Crystal record: MgInNb6 (P-4m2)

This crystal was built from MgNb3 (Pm-3n; itself made from Ta3Sn by substitution) by making a 2 + 2 superlattice of Mg and In (001) planes.

The geometry is from PBEsol (GPAW, 550 eV cutoff) under symmetry constraints. Single-point runs followed with LAK (VASP). Values from the machine-learned potential PET-MAD-S 1.6 follow a separate relaxation.

Computing times, on virtual CPUs of a shared server
Method | k-points | One run
PBEsol (GPAW) | 6×6×3 | 3 min on 8 CPUs
LAK (VASP) | 6×6×3 | not given
PET-MAD-S 1.6 | n/a | under 1 s on 1 CPU
One run is the wall time to compute the 16-atom cell from scratch, at fixed geometry with those k-points, plus any analysis of its bands, orbitals and charges, which differs between methods.

The density of states is a broadened average over interpolated bands, and can be 20% or more from the value at the Fermi level itself. A review of the runs doubts the density of states, as the average over energy may be far from the value at the Fermi level itself, and can even change the other way.

Tetragonal, P-4m2 (No. 115), with a = 5.254 Å, c = 10.400 Å
In 2g (0, 1/2, 0.1246)
Mg 2g (1/2, 0, 0.3761)
Nb 4j (0.252, 0, 0.1280), 4j (0, 0.241, 0.3760), 1b (1/2, 1/2, 0), 1c (1/2, 1/2, 1/2), 2f (1/2, 1/2, 0.2522)

Property | Method and value
Formation energy (eV/atom) | PBEsol gives 0.123, PET-MAD-S 1.6 gives 0.100
Volume per atom (Å³) | PBEsol gives 17.94, PET-MAD-S 1.6 gives 18.74
Bulk modulus (GPa) | PET-MAD-S 1.6 gives 132
Density of states within 0.4 eV of E_F (states/eV per atom) | PBEsol gives 1.29, LAK gives 1.16

It has no band gap in PBEsol, and the states at the Fermi level are mainly Nb d.

At 0 K, PET-MAD-S 1.6 finds it unstable, with imaginary vibration in a supercell of 64 atoms (down to 44i cm⁻¹). In PBEsol it is unstable against its elements.